Relaxed structures: Cs2AuInBr6

In Cs2AuInBr6, every Br atom was replaced by Cl or I. Each began in the structure of Cs2AuInBr6, and the atoms and the lattice relaxed within its symmetry.

Cs2AuInCl6 (Pmn21), held on the lattice of Cs2AuInBr6, relaxed in PBE (VASP):
{"group": "Pmn2_1", "cell": {"a": 4.362, "b": 10.902, "c": 16.22}, "sites": [["Au", "2a", 0, 0.0494, 0.0684], ["Cl", "2a", 0, 0.0636, 0.2212], ["Cl", "2a", 0, 0.376, 0.9862], ["Cl", "2a", 0, 0.3942, 0.5797], ["Cl", "2a", 0, 0.5702, 0.3071], ["Cl", "2a", 0, 0.6616, 0.8981], ["Cl", "2a", 0, 0.9482, 0.4942], ["Cs", "2a", 0, 0.1426, 0.8246], ["Cs", "2a", 0, 0.6864, 0.678], ["In", "2a", 0, 0.4729, 0.4424]]}
